Relaxed structures: Rb3Bi

A uniaxial stress strained Rb3Bi along [111]. Positive strain is tensile. The atoms and the rest of the lattice relaxed, so that the only stress is the imposed one.

Rb3Bi (Fm-3m), unstable to distortion according to a learned potential, relaxed in PBE (our DFT code):
{"group": "Fm-3m", "cell": {"a": 9.145}, "sites": [["Bi", "4a", 0, 0, 0], ["Rb", "4b", 0, 0, 0.5], ["Rb", "8c", 0.25, 0.25, 0.25]]}

Rb3Bi (Fm-3m), unstable to distortion according to a learned potential, relaxed in PBE+D3 (VASP):
{"group": "Fm-3m", "cell": {"a": 9.05}, "sites": [["Bi", "4a", 0, 0, 0], ["Rb", "4b", 0, 0, 0.5], ["Rb", "8c", 0.25, 0.25, 0.25]]}

Rb3Bi (Fm-3m), unstable to distortion according to a learned potential, relaxed in LDA (SIESTA):
{"group": "Fm-3m", "cell": {"a": 8.692}, "sites": [["Bi", "4a", 0, 0, 0], ["Rb", "4b", 0, 0, 0.5], ["Rb", "8c", 0.25, 0.25, 0.25]]}

Rb3Bi (Fm-3m), -0.75% uniaxial strain along [111], relaxed in r2SCAN (our DFT code):
{"group": "R-3m", "cell": {"a": 6.37, "c": 15.472}, "sites": [["Bi", "3a", 0, 0, 0], ["Rb", "3b", 0, 0, 0.5], ["Rb", "6c", 0, 0, 0.2499]]}

Rb3Bi (Fm-3m), -0.75% uniaxial strain along [111], relaxed in PBE (our DFT code):
{"group": "R-3m", "cell": {"a": 6.473, "c": 15.721}, "sites": [["Bi", "3a", 0, 0, 0], ["Rb", "3b", 0, 0, 0.5], ["Rb", "6c", 0, 0, 0.2497]]}

Rb3Bi (Fm-3m), -0.75% uniaxial strain along [111], relaxed in PBE+D3 (VASP):
{"group": "R-3m", "cell": {"a": 6.406, "c": 15.557}, "sites": [["Bi", "3a", 0, 0, 0], ["Rb", "3b", 0, 0, 0.5], ["Rb", "6c", 0, 0, 0.2497]]}

Rb3Bi (Fm-3m), -0.75% uniaxial strain along [111], relaxed in SCAN (VASP):
{"group": "R-3m", "cell": {"a": 6.351, "c": 15.424}, "sites": [["Bi", "3a", 0, 0, 0], ["Rb", "3b", 0, 0, 0.5], ["Rb", "6c", 0, 0, 0.2498]]}

Rb3Bi (Fm-3m), -0.75% uniaxial strain along [111], relaxed in LDA (SIESTA):
{"group": "R-3m", "cell": {"a": 6.151, "c": 14.941}, "sites": [["Bi", "3a", 0, 0, 0], ["Rb", "3b", 0, 0, 0.5], ["Rb", "6c", 0, 0, 0.25]]}

Rb3Bi (Fm-3m), +0.75% uniaxial strain along [111], relaxed in r2SCAN (our DFT code):
{"group": "R-3m", "cell": {"a": 6.359, "c": 15.706}, "sites": [["Bi", "3a", 0, 0, 0], ["Rb", "3b", 0, 0, 0.5], ["Rb", "6c", 0, 0, 0.2502]]}

Rb3Bi (Fm-3m), +0.75% uniaxial strain along [111], relaxed in PBE (our DFT code):
{"group": "R-3m", "cell": {"a": 6.46, "c": 15.959}, "sites": [["Bi", "3a", 0, 0, 0], ["Rb", "3b", 0, 0, 0.5], ["Rb", "6c", 0, 0, 0.2504]]}

Rb3Bi (Fm-3m), +0.75% uniaxial strain along [111], relaxed in PBE+D3 (VASP):
{"group": "R-3m", "cell": {"a": 6.393, "c": 15.792}, "sites": [["Bi", "3a", 0, 0, 0], ["Rb", "3b", 0, 0, 0.5], ["Rb", "6c", 0, 0, 0.2504]]}

Rb3Bi (Fm-3m), +0.75% uniaxial strain along [111], relaxed in SCAN (VASP):
{"group": "R-3m", "cell": {"a": 6.338, "c": 15.657}, "sites": [["Bi", "3a", 0, 0, 0], ["Rb", "3b", 0, 0, 0.5], ["Rb", "6c", 0, 0, 0.2502]]}

Rb3Bi (Fm-3m), +0.75% uniaxial strain along [111], relaxed in LDA (SIESTA):
{"group": "R-3m", "cell": {"a": 6.14, "c": 15.167}, "sites": [["Bi", "3a", 0, 0, 0], ["Rb", "3b", 0, 0, 0.5], ["Rb", "6c", 0, 0, 0.2501]]}

Rb3Bi (Fm-3m), +1.5% uniaxial strain along [111], relaxed in r2SCAN (our DFT code):
{"group": "R-3m", "cell": {"a": 6.352, "c": 15.823}, "sites": [["Bi", "3a", 0, 0, 0], ["Rb", "3b", 0, 0, 0.5], ["Rb", "6c", 0, 0, 0.2505]]}

Rb3Bi (Fm-3m), +1.5% uniaxial strain along [111], relaxed in PBE (our DFT code):
{"group": "R-3m", "cell": {"a": 6.453, "c": 16.078}, "sites": [["Bi", "3a", 0, 0, 0], ["Rb", "3b", 0, 0, 0.5], ["Rb", "6c", 0, 0, 0.2508]]}

Rb3Bi (Fm-3m), +1.5% uniaxial strain along [111], relaxed in PBE+D3 (VASP):
{"group": "R-3m", "cell": {"a": 6.387, "c": 15.91}, "sites": [["Bi", "3a", 0, 0, 0], ["Rb", "3b", 0, 0, 0.5], ["Rb", "6c", 0, 0, 0.2507]]}

Rb3Bi (Fm-3m), +1.5% uniaxial strain along [111], relaxed in SCAN (VASP):
{"group": "R-3m", "cell": {"a": 6.332, "c": 15.774}, "sites": [["Bi", "3a", 0, 0, 0], ["Rb", "3b", 0, 0, 0.5], ["Rb", "6c", 0, 0, 0.2505]]}

Rb3Bi (Fm-3m), +1.5% uniaxial strain along [111], relaxed in LDA (SIESTA):
{"group": "R-3m", "cell": {"a": 6.133, "c": 15.28}, "sites": [["Bi", "3a", 0, 0, 0], ["Rb", "3b", 0, 0, 0.5], ["Rb", "6c", 0, 0, 0.2502]]}

Rb3Bi (Fm-3m), +1.5% uniaxial strain along [111], other dimensions held, relaxed in r2SCAN (our DFT code):
{"group": "R-3m", "cell": {"a": 6.364, "c": 15.823}, "sites": [["Bi", "3a", 0, 0, 0], ["Rb", "3b", 0, 0, 0.5], ["Rb", "6c", 0, 0, 0.2504]]}

Rb3Bi (Fm-3m), +1.5% uniaxial strain along [111], other dimensions held, relaxed in PBE (our DFT code):
{"group": "R-3m", "cell": {"a": 6.467, "c": 16.078}, "sites": [["Bi", "3a", 0, 0, 0], ["Rb", "3b", 0, 0, 0.5], ["Rb", "6c", 0, 0, 0.2507]]}

Rb3Bi (Fm-3m), +1.5% uniaxial strain along [111], other dimensions held, relaxed in PBE+D3 (VASP):
{"group": "R-3m", "cell": {"a": 6.399, "c": 15.91}, "sites": [["Bi", "3a", 0, 0, 0], ["Rb", "3b", 0, 0, 0.5], ["Rb", "6c", 0, 0, 0.2507]]}

Rb3Bi (Fm-3m), +1.5% uniaxial strain along [111], other dimensions held, relaxed in SCAN (VASP):
{"group": "R-3m", "cell": {"a": 6.344, "c": 15.774}, "sites": [["Bi", "3a", 0, 0, 0], ["Rb", "3b", 0, 0, 0.5], ["Rb", "6c", 0, 0, 0.2505]]}

Rb3Bi (Fm-3m), +1.5% uniaxial strain along [111], other dimensions held, relaxed in LDA (SIESTA):
{"group": "R-3m", "cell": {"a": 6.146, "c": 15.28}, "sites": [["Bi", "3a", 0, 0, 0], ["Rb", "3b", 0, 0, 0.5], ["Rb", "6c", 0, 0, 0.2501]]}
